Relaxed structures: Mg4ZnO5

Films of Mg4ZnO5 with (100) faces were cut to different thicknesses. Each has the bulk's composition, and bare surfaces. Indices refer to the conventional cell of the ordered crystal (C2/m). On the cubic axes of the simpler crystal in which Mg and Zn aren't told apart, (100) is of the type {211}. The in-plane lattice was held at the bulk's, and all atoms relaxed.

The (100) surface of Mg4ZnO5 (C2/m), 4.3 Å film, relaxed in r2SCAN (VASP):
10
Lattice="7.2945 0 0 0 2.9803 0 0 0 16.4799" pbc="T T F"
Mg 3.577 1.49 6.582
O 4.534 0 6.923
O 0.059 1.49 6.902
Mg 0.995 0 7.606
O 2.434 1.49 8.24
Zn 6.081 1.49 8.24
Mg 3.873 0 8.874
O 0.333 0 9.557
O 4.809 1.49 9.578
Mg 1.29 1.49 9.898

The (100) surface of Mg4ZnO5 (C2/m), 8.6 Å film, relaxed in r2SCAN (VASP):
20
Lattice="7.2945 0 0 0 2.9803 0 0 0 20.7873" pbc="T T F"
O 0.327 1.49 6.561
Mg 3.834 1.49 6.789
O 4.82 0 7.313
Mg 1.145 0 7.411
Zn 6.29 1.49 7.955
O 2.531 1.49 8.207
O 0.054 0 9.144
Mg 3.7 0 9.161
Mg 1.208 1.49 10.035
O 4.852 1.49 9.984
O 2.45 0 10.803
Mg 6.093 0 10.753
Mg 3.601 1.49 11.627
O 7.248 1.49 11.643
O 4.771 0 12.581
Zn 1.011 0 12.833
Mg 6.156 1.49 13.376
O 2.481 1.49 13.474
Mg 3.468 0 13.999
O 6.975 0 14.227

The (100) surface of Mg4ZnO5 (C2/m), 12.9 Å film, relaxed in r2SCAN (VASP):
30
Lattice="7.2945 0 0 0 2.9803 0 0 0 25.0947" pbc="T T F"
O 0.261 1.49 6.592
Mg 3.801 1.49 6.799
O 4.782 0 7.322
Mg 1.097 0 7.416
Zn 6.238 1.49 8.002
O 2.497 1.49 8.217
O 0.049 0 9.174
Mg 3.694 0 9.174
Mg 1.214 1.49 9.993
O 4.859 1.49 9.963
O 2.458 0 10.803
Mg 6.078 0 10.776
Mg 3.655 1.49 11.718
O 7.27 1.49 11.676
Zn 1.221 0 12.547
O 4.868 0 12.547
O 2.466 1.49 13.419
Mg 6.081 1.49 13.377
Mg 3.657 0 14.319
O 7.277 0 14.291
Mg 1.227 1.49 15.102
O 4.877 1.49 15.132
O 2.392 0 15.921
Mg 6.041 0 15.921
O 7.239 1.49 16.878
Zn 3.498 1.49 17.093
Mg 1.344 0 17.679
O 4.954 0 17.773
Mg 5.935 1.49 18.295
O 2.18 1.49 18.503

The (100) surface of Mg4ZnO5 (C2/m), 17.2 Å film, relaxed in r2SCAN (VASP):
40
Lattice="7.2945 0 0 0 2.9803 0 0 0 29.4021" pbc="T T F"
O 0.265 1.49 6.592
Mg 3.801 1.49 6.801
O 4.784 0 7.321
Mg 1.099 0 7.418
Zn 6.24 1.49 8.001
O 2.499 1.49 8.22
O 0.05 0 9.174
Mg 3.696 0 9.175
Mg 1.214 1.49 9.995
O 4.86 1.49 9.963
O 2.459 0 10.809
Mg 6.08 0 10.779
Mg 3.658 1.49 11.714
O 7.272 1.49 11.676
O 4.869 0 12.544
Zn 1.214 0 12.553
O 2.471 1.49 13.434
Mg 6.091 1.49 13.392
Mg 3.667 0 14.285
O 7.282 0 14.29
Mg 1.208 1.49 15.117
O 4.887 1.49 15.112
O 2.404 0 15.968
Mg 6.078 0 16.011
Zn 3.661 1.49 16.849
O 0.006 1.49 16.858
Mg 1.217 0 17.688
O 4.898 0 17.726
O 2.416 1.49 18.593
Mg 6.09 1.49 18.623
O 0.015 0 19.439
Mg 3.661 0 19.407
Mg 1.179 1.49 20.227
O 4.825 1.49 20.228
O 2.376 0 21.182
Zn 5.929 0 21.401
Mg 3.776 1.49 21.984
O 0.091 1.49 22.081
Mg 1.074 0 22.601
O 4.61 0 22.81
